Relaxed structures from a DFT study of interstitial F in ZrO2 (P42/nmc)

They can include metastable forms and reference structures, such as a clean host or a free molecule. Learned potentials proposed many of the starting structures, and made any amorphous part.

A periodic cell (FO40Zr20, charge +1), relaxed in HSE06:
61
Lattice="3.6008 7.2017 -5.2272 3.6008 7.2017 5.2272 7.2017 -3.6008 -5.2272" pbc="T T T"
O 9.819 2.598 -8.12
O 8.059 4.509 -7.592
Zr 6.266 4.397 -6.537
Zr 9.819 4.525 -6.519
O 9.967 2.683 -5.505
O 6.275 6.181 -5.498
O 9.785 6.333 -5.494
O 13.44 9.848 -5.505
O 6.306 2.676 -5.449
O 8.053 0.874 -4.982
O 8.128 4.44 -4.965
O 7.861 8.111 -4.95
O 11.682 8.057 -5.002
O 4.46 4.461 -4.92
Zr 11.655 9.869 -3.988
Zr 7.991 -0.974 -3.921
Zr 8.066 2.639 -3.924
Zr 4.488 2.666 -3.921
Zr 4.478 6.24 -3.886
Zr 8.091 6.252 -3.944
Zr 11.672 6.335 -3.9
Zr 8.172 9.74 -3.716
O 6.216 9.721 -2.98
O 6.253 -0.937 -2.875
O 9.88 2.652 -2.871
O 2.691 2.769 -2.947
O 6.301 6.27 -2.894
O 9.866 6.251 -2.883
O 6.287 2.677 -2.848
O 9.96 9.859 -2.793
O 8.078 0.844 -2.375
O 8.109 4.463 -2.371
O 11.61 8.028 -2.404
O 4.456 0.87 -2.337
O 4.503 4.535 -2.272
O 4.407 8.009 -2.337
O 8.112 8.093 -2.325
O 8.056 11.524 -2.292
Zr 2.599 4.574 -1.474
Zr 6.226 8.091 -1.368
Zr 2.689 0.679 -1.334
Zr 6.29 0.905 -1.34
Zr 9.876 4.448 -1.296
Zr 6.348 4.501 -1.329
Zr 6.267 11.658 -1.298
Zr 9.888 8.048 -1.233
F 2.125 2.581 -0.579
O 9.891 6.23 -0.251
O 6.415 6.349 -0.302
O 6.312 9.852 -0.326
O 6.277 2.627 -0.231
O 3.746 3.899 0.218
O 8.067 4.465 0.241
O 4.465 8.153 0.247
O 0.84 0.785 0.29
O 8.191 8.086 0.307
O 4.948 4.637 0.409
Zr 8.041 6.277 1.286
Zr 4.404 6.473 1.336
O 6.234 6.314 2.357
O 4.468 8.055 2.856

A periodic cell (FO40Zr20, net moment 1 μB), relaxed in HSE06:
61
Lattice="3.6008 7.2017 -5.2272 3.6008 7.2017 5.2272 7.2017 -3.6008 -5.2272" pbc="T T T"
O 9.83 2.662 -8.098
O 8.082 4.548 -7.532
Zr 6.277 4.437 -6.546
Zr 9.861 4.476 -6.499
O 10.023 2.625 -5.492
O 6.269 6.217 -5.494
O 9.85 6.304 -5.478
O 13.42 9.859 -5.504
O 6.293 2.715 -5.444
O 8.038 0.926 -4.952
O 11.737 8.023 -4.977
O 8.16 4.446 -4.919
O 4.438 4.483 -4.917
O 7.943 8.079 -4.95
Zr 11.666 9.846 -3.97
Zr 7.982 -0.941 -3.937
Zr 4.487 2.687 -3.936
Zr 8.036 2.671 -3.861
Zr 4.497 6.245 -3.863
Zr 8.104 6.276 -3.924
Zr 11.663 6.287 -3.912
Zr 8.165 9.864 -3.791
O 2.695 2.75 -2.96
O 6.23 9.794 -3.044
O 6.259 -0.92 -2.871
O 9.859 2.611 -2.877
O 9.881 6.224 -2.864
O 6.328 6.334 -2.904
O 6.248 2.696 -2.829
O 9.964 9.919 -2.796
O 11.602 8.082 -2.424
O 4.451 0.873 -2.333
O 8.046 0.853 -2.349
O 8.083 4.447 -2.304
O 4.515 4.638 -2.305
O 4.439 8.052 -2.311
O 8.141 8.132 -2.334
O 8.051 11.58 -2.268
Zr 2.594 4.553 -1.468
Zr 6.274 8.091 -1.381
Zr 2.678 0.726 -1.34
Zr 6.256 0.872 -1.317
Zr 9.871 4.469 -1.277
Zr 6.244 11.682 -1.291
Zr 6.288 4.476 -1.237
Zr 9.887 8.097 -1.234
F 1.69 2.583 -0.785
O 6.326 9.851 -0.353
O 6.454 6.373 -0.318
O 6.385 2.591 -0.231
O 3.675 3.34 -0.24
O 9.847 6.265 -0.245
O 0.81 0.795 0.337
O 8.089 4.474 0.301
O 4.482 8.107 0.274
O 8.194 8.114 0.308
O 5.073 4.571 0.534
Zr 8.054 6.283 1.292
Zr 4.421 6.364 1.336
O 6.264 6.329 2.379
O 4.455 7.971 2.865

A periodic cell (FO40Zr20, charge -1), relaxed in HSE06:
61
Lattice="3.6008 7.2017 -5.2272 3.6008 7.2017 5.2272 7.2017 -3.6008 -5.2272" pbc="T T T"
O 9.954 2.644 -8.108
O 8.167 4.462 -7.584
Zr 6.384 4.519 -6.563
Zr 9.926 4.392 -6.513
O 10.203 6.221 -5.724
O 9.862 2.608 -5.497
O 6.327 2.754 -5.496
O 6.234 6.3 -5.496
O 13.462 9.948 -5.499
O 8.049 0.819 -4.978
O 8.139 4.544 -4.973
O 8.371 7.915 -5.043
O 11.762 8.099 -4.944
O 4.367 4.531 -4.793
Zr 11.639 6.23 -4.038
Zr 4.473 6.47 -4.025
Zr 8.113 9.695 -4.032
Zr 8.097 2.676 -3.918
F 6.294 8.118 -3.901
Zr 11.691 9.88 -3.938
Zr 8.29 -0.901 -3.835
Zr 4.453 2.74 -3.832
Zr 7.912 6.263 -3.831
O 6.345 -0.779 -3.071
O 9.853 6.167 -3.069
O 6.313 2.635 -2.913
O 2.597 2.656 -2.908
O 9.879 2.754 -2.915
O 9.831 9.94 -2.88
O 6.132 6.016 -2.811
O 6.467 10.218 -2.845
O 4.482 0.946 -2.353
O 8.153 0.932 -2.358
O 8.036 4.46 -2.355
O 8.091 8.026 -2.351
O 11.625 8.128 -2.361
O 4.496 8.156 -2.347
O 4.434 4.186 -2.139
O 8.163 12.019 -2.126
Zr 6.324 0.847 -1.384
Zr 2.699 0.88 -1.38
Zr 9.872 4.513 -1.384
Zr 2.608 4.45 -1.347
Zr 6.293 8.064 -1.267
Zr 9.863 8.17 -1.289
Zr 6.327 11.713 -1.251
Zr 6.264 4.451 -1.248
O 9.588 6.343 -0.497
O 6.328 2.618 -0.272
O 2.761 2.673 -0.293
O 6.349 6.297 -0.277
O 6.241 9.861 -0.303
O 0.614 1.045 0.189
O 8.028 4.464 0.288
O 4.529 7.98 0.261
O 8.06 8.181 0.263
O 4.628 4.438 0.436
Zr 8.159 6.328 1.198
Zr 4.543 6.221 1.401
O 6.398 6.332 2.336
O 4.513 8.043 2.874

A periodic cell (FO40Zr20, charge +3), relaxed in DD-RSH-CAM:
61
Lattice="3.6008 7.2017 -5.2272 3.6008 7.2017 5.2272 7.2017 -3.6008 -5.2272" pbc="T T T"
O 9.944 2.755 -8.109
O 8.133 4.577 -7.562
Zr 10.011 4.515 -6.663
Zr 6.225 4.646 -6.714
O 9.651 6.233 -5.551
F 7.122 3.203 -5.532
O 6.55 6.278 -5.525
O 13.541 9.796 -5.454
O 9.829 2.782 -5.448
O 8.095 0.847 -5.088
O 8.111 8.258 -5.053
O 4.686 4.458 -5.02
O 11.61 8.06 -5.038
Zr 8.143 -0.98 -4.009
Zr 11.768 6.283 -3.999
Zr 11.708 9.847 -3.95
Zr 4.521 6.233 -3.928
Zr 8.097 6.593 -3.919
Zr 8.132 9.989 -3.918
Zr 8.16 2.434 -3.819
Zr 4.456 2.804 -3.753
O 8.198 4.523 -3.664
O 6.353 -0.921 -2.93
O 6.283 6.333 -2.883
O 9.989 6.418 -2.94
O 6.321 9.888 -2.909
O 2.657 2.659 -2.848
O 6.341 2.748 -2.835
O 9.923 2.674 -2.815
O 9.921 9.906 -2.832
O 4.53 8.136 -2.469
O 11.816 8.159 -2.473
O 4.524 0.919 -2.4
O 8.109 0.862 -2.412
O 4.468 4.482 -2.385
O 8.125 8.072 -2.412
O 8.063 11.695 -2.437
O 8.169 4.597 -2.249
Zr 10.062 7.921 -1.529
Zr 6.285 8.084 -1.383
Zr 2.76 0.932 -1.343
Zr 6.269 0.902 -1.304
Zr 6.222 4.505 -1.257
Zr 2.677 4.564 -1.256
Zr 6.301 11.637 -1.344
Zr 10.075 4.372 -1.245
O 2.654 2.715 -0.293
O 9.953 6.224 -0.317
O 6.214 6.301 -0.287
O 6.307 9.919 -0.264
O 6.307 2.733 -0.239
O 4.481 8.143 0.142
O 8.964 8.808 0.055
O 0.958 0.796 0.173
O 4.459 4.535 0.202
O 8.125 4.452 0.238
O 7.849 7.958 0.225
Zr 4.484 6.376 1.241
Zr 8.169 6.132 1.355
O 6.295 6.244 2.31
O 4.532 8.051 2.796

A periodic cell (FO40Zr20, charge +2, net moment 1 μB), relaxed in DD-RSH-CAM:
61
Lattice="3.6008 7.2017 -5.2272 3.6008 7.2017 5.2272 7.2017 -3.6008 -5.2272" pbc="T T T"
O 9.819 2.598 -8.154
O 8.06 4.497 -7.605
Zr 6.275 4.351 -6.514
Zr 9.828 4.529 -6.532
O 10.061 2.68 -5.535
O 6.307 6.147 -5.482
O 9.733 6.344 -5.534
O 13.396 9.88 -5.532
O 6.271 2.627 -5.429
O 8.105 0.87 -5.009
O 8.149 4.384 -4.981
O 11.642 8.097 -5.025
O 4.459 4.47 -4.861
O 7.873 8.088 -4.93
Zr 8.112 6.195 -3.976
Zr 11.651 9.919 -4.011
Zr 7.995 -0.995 -3.949
Zr 4.477 2.642 -3.935
Zr 8.091 2.599 -3.903
Zr 4.513 6.235 -3.856
Zr 11.677 6.409 -3.908
Zr 8.175 9.634 -3.646
O 2.689 2.866 -2.995
O 6.224 9.729 -3.02
O 6.252 -0.924 -2.895
O 6.297 2.686 -2.854
O 9.932 2.651 -2.905
O 6.333 6.269 -2.881
O 9.87 6.256 -2.904
O 9.972 9.836 -2.785
O 8.08 0.86 -2.387
O 8.13 4.458 -2.394
O 4.412 8.022 -2.365
O 11.596 8.047 -2.418
O 4.443 0.9 -2.324
O 8.107 8.078 -2.278
O 4.52 4.556 -2.19
O 8.068 11.433 -2.192
Zr 2.578 4.601 -1.52
Zr 6.406 4.501 -1.374
Zr 2.693 0.647 -1.298
Zr 6.29 0.936 -1.343
Zr 9.918 4.455 -1.317
Zr 6.21 8.082 -1.347
Zr 6.271 11.68 -1.297
Zr 9.907 8.027 -1.229
F 2.188 2.577 -0.61
O 6.317 9.868 -0.353
O 9.933 6.223 -0.258
O 6.156 6.304 -0.269
O 6.251 2.687 -0.232
O 3.789 3.879 0.189
O 8.023 4.524 0.216
O 4.437 8.26 0.203
O 0.879 0.766 0.259
O 8.092 8.03 0.304
O 4.772 4.519 0.698
Zr 8.037 6.272 1.333
Zr 4.455 6.617 1.286
O 6.226 6.305 2.371
O 4.502 8.096 2.829

A periodic cell (FO40Zr20, charge +1), relaxed in DD-RSH-CAM:
61
Lattice="3.6008 7.2017 -5.2272 3.6008 7.2017 5.2272 7.2017 -3.6008 -5.2272" pbc="T T T"
O 9.817 2.581 -8.133
O 8.056 4.507 -7.578
Zr 6.266 4.392 -6.536
Zr 9.814 4.523 -6.516
O 6.309 2.676 -5.458
O 9.968 2.683 -5.521
O 6.275 6.179 -5.511
O 9.779 6.334 -5.512
O 13.432 9.845 -5.519
O 8.051 0.871 -4.966
O 11.682 8.053 -4.992
O 8.131 4.441 -4.948
O 4.457 4.46 -4.908
O 7.863 8.107 -4.937
Zr 11.656 9.867 -3.99
Zr 7.986 -0.977 -3.93
Zr 8.067 2.638 -3.92
Zr 4.486 2.667 -3.92
Zr 4.478 6.235 -3.88
Zr 8.092 6.249 -3.945
Zr 11.672 6.339 -3.895
Zr 8.167 9.742 -3.713
O 2.69 2.776 -2.96
O 6.209 9.713 -2.992
O 6.25 -0.94 -2.888
O 6.286 2.675 -2.863
O 9.88 2.655 -2.882
O 6.303 6.279 -2.91
O 9.864 6.253 -2.897
O 9.966 9.86 -2.801
O 8.078 0.846 -2.364
O 8.112 4.464 -2.356
O 11.607 8.024 -2.39
O 4.457 0.871 -2.326
O 4.507 4.543 -2.26
O 4.399 8.002 -2.325
O 8.113 8.106 -2.305
O 8.056 11.518 -2.278
Zr 2.602 4.571 -1.474
Zr 6.22 8.092 -1.377
Zr 2.691 0.677 -1.334
Zr 6.29 0.909 -1.346
Zr 9.877 4.447 -1.293
Zr 6.35 4.506 -1.326
Zr 6.266 11.658 -1.298
Zr 9.892 8.046 -1.224
F 2.135 2.577 -0.581
O 9.892 6.227 -0.263
O 6.415 6.352 -0.316
O 6.314 9.85 -0.339
O 6.29 2.631 -0.248
O 3.756 3.912 0.213
O 0.839 0.784 0.303
O 8.064 4.466 0.256
O 8.198 8.088 0.32
O 4.459 8.162 0.258
O 4.94 4.639 0.413
Zr 8.04 6.278 1.281
Zr 4.404 6.481 1.335
O 6.237 6.321 2.344
O 4.467 8.048 2.868

A periodic cell (FO40Zr20, net moment 1 μB), relaxed in DD-RSH-CAM:
61
Lattice="3.6008 7.2017 -5.2272 3.6008 7.2017 5.2272 7.2017 -3.6008 -5.2272" pbc="T T T"
O 9.829 2.646 -8.111
O 8.084 4.547 -7.514
Zr 6.278 4.432 -6.547
Zr 9.862 4.476 -6.497
O 10.019 2.627 -5.507
O 6.294 2.717 -5.452
O 6.271 6.213 -5.506
O 9.847 6.303 -5.493
O 13.41 9.856 -5.52
O 11.738 8.019 -4.966
O 8.035 0.922 -4.943
O 8.162 4.446 -4.901
O 4.438 4.481 -4.906
O 7.946 8.077 -4.936
Zr 11.666 9.842 -3.973
Zr 7.978 -0.945 -3.945
Zr 4.483 2.686 -3.938
Zr 8.032 2.668 -3.856
Zr 4.497 6.239 -3.86
Zr 8.105 6.279 -3.923
Zr 11.663 6.287 -3.914
Zr 8.164 9.871 -3.791
O 6.226 9.794 -3.058
O 2.691 2.76 -2.975
O 6.256 -0.918 -2.882
O 9.858 2.607 -2.892
O 9.882 6.224 -2.876
O 6.329 6.35 -2.921
O 6.24 2.691 -2.84
O 9.969 9.924 -2.806
O 11.599 8.079 -2.409
O 4.45 0.872 -2.322
O 8.043 0.856 -2.337
O 8.082 4.441 -2.287
O 4.52 4.651 -2.293
O 4.436 8.049 -2.302
O 8.141 8.143 -2.32
O 8.053 11.577 -2.258
Zr 2.595 4.557 -1.477
Zr 6.273 8.088 -1.388
Zr 2.674 0.719 -1.344
Zr 6.254 0.874 -1.321
Zr 9.864 4.468 -1.273
Zr 6.239 11.681 -1.291
Zr 6.287 4.477 -1.224
Zr 9.884 8.097 -1.229
F 1.723 2.573 -0.767
O 6.329 9.848 -0.37
O 3.684 3.343 -0.257
O 9.852 6.265 -0.259
O 6.461 6.373 -0.331
O 6.393 2.593 -0.239
O 0.801 0.79 0.348
O 8.087 4.475 0.32
O 4.48 8.11 0.285
O 8.203 8.114 0.321
O 5.071 4.582 0.541
Zr 8.058 6.286 1.292
Zr 4.424 6.367 1.335
O 6.266 6.337 2.368
O 4.449 7.968 2.881

A periodic cell (FO40Zr20, charge -1), relaxed in DD-RSH-CAM:
61
Lattice="3.6008 7.2017 -5.2272 3.6008 7.2017 5.2272 7.2017 -3.6008 -5.2272" pbc="T T T"
O 9.953 2.647 -8.122
O 8.167 4.46 -7.569
Zr 6.385 4.52 -6.561
Zr 9.928 4.392 -6.513
O 10.204 6.221 -5.73
O 9.861 2.608 -5.512
O 6.328 2.754 -5.511
O 6.239 6.304 -5.503
O 13.461 9.942 -5.513
O 8.052 0.819 -4.964
O 8.135 4.543 -4.959
O 8.377 7.922 -5.028
O 11.762 8.098 -4.932
O 4.363 4.527 -4.788
Zr 11.638 6.23 -4.042
Zr 4.477 6.463 -4.024
Zr 8.109 9.702 -4.031
Zr 8.097 2.676 -3.919
F 6.293 8.12 -3.9
Zr 11.691 9.88 -3.939
Zr 8.284 -0.905 -3.836
Zr 4.453 2.74 -3.829
Zr 7.919 6.268 -3.833
O 6.342 -0.775 -3.076
O 9.856 6.163 -3.075
O 6.313 2.635 -2.926
O 2.597 2.656 -2.917
O 9.88 2.754 -2.927
O 9.832 9.935 -2.894
O 6.46 10.224 -2.858
O 6.139 6.011 -2.826
O 4.481 0.948 -2.342
O 8.148 0.934 -2.345
O 8.041 4.46 -2.342
O 8.086 8.032 -2.344
O 4.5 8.15 -2.341
O 11.624 8.13 -2.347
O 4.433 4.185 -2.133
O 8.164 12.019 -2.121
Zr 2.7 0.88 -1.38
Zr 6.32 0.85 -1.379
Zr 9.875 4.51 -1.379
Zr 2.607 4.449 -1.346
Zr 6.266 4.454 -1.253
Zr 6.293 8.064 -1.266
Zr 9.862 8.17 -1.29
Zr 6.324 11.71 -1.257
O 9.587 6.343 -0.503
O 6.329 2.623 -0.285
O 2.755 2.67 -0.3
O 6.352 6.298 -0.289
O 6.239 9.86 -0.314
O 0.607 1.037 0.203
O 8.029 4.465 0.3
O 4.529 7.979 0.271
O 8.06 8.181 0.273
O 4.633 4.441 0.441
Zr 8.159 6.328 1.195
Zr 4.543 6.22 1.404
O 6.398 6.333 2.327
O 4.515 8.04 2.886

A periodic cell (FO40Zr20, charge +2, atomic moments summing to 0.9 μB), relaxed in r2SCAN:
61
Lattice="3.6008 7.2017 -5.2272 3.6008 7.2017 5.2272 7.2017 -3.6008 -5.2272" pbc="T T T"
O 9.831 2.631 -8.121
O 8.074 4.495 -7.622
Zr 6.297 4.374 -6.514
Zr 9.843 4.523 -6.529
O 10.057 2.677 -5.501
O 6.308 6.157 -5.452
O 9.74 6.342 -5.505
O 13.411 9.879 -5.5
O 6.264 2.631 -5.417
O 8.112 0.881 -5.026
O 8.141 4.388 -4.996
O 7.871 8.098 -4.973
O 11.649 8.096 -5.043
O 4.457 4.471 -4.894
Zr 8.102 6.21 -3.962
Zr 11.665 9.911 -3.988
Zr 8.005 -0.978 -3.94
Zr 4.482 2.637 -3.935
Zr 8.094 2.61 -3.905
Zr 4.508 6.247 -3.869
Zr 11.677 6.386 -3.916
Zr 8.203 9.661 -3.695
O 2.69 2.848 -2.975
O 6.243 9.751 -3.02
O 6.25 -0.921 -2.875
O 9.931 2.638 -2.869
O 9.868 6.243 -2.876
O 6.322 6.263 -2.855
O 6.292 2.68 -2.833
O 9.978 9.842 -2.767
O 8.072 0.848 -2.403
O 4.434 0.89 -2.365
O 8.121 4.445 -2.402
O 4.428 8.038 -2.39
O 11.595 8.051 -2.437
O 8.111 8.05 -2.327
O 4.511 4.538 -2.204
O 8.075 11.457 -2.226
Zr 2.571 4.585 -1.492
Zr 6.384 4.482 -1.355
Zr 6.23 8.086 -1.351
Zr 2.692 0.654 -1.302
Zr 6.275 0.919 -1.337
Zr 9.919 4.461 -1.315
Zr 6.258 11.691 -1.308
Zr 9.897 8.031 -1.242
F 2.144 2.586 -0.598
O 6.318 9.871 -0.341
O 6.22 2.668 -0.199
O 9.918 6.23 -0.233
O 6.177 6.305 -0.236
O 0.88 0.772 0.236
O 3.762 3.871 0.181
O 8.027 4.511 0.205
O 4.441 8.246 0.175
O 8.078 8.031 0.264
O 4.809 4.543 0.684
Zr 8.031 6.269 1.331
Zr 4.453 6.594 1.289
O 6.216 6.261 2.402
O 4.51 8.124 2.812
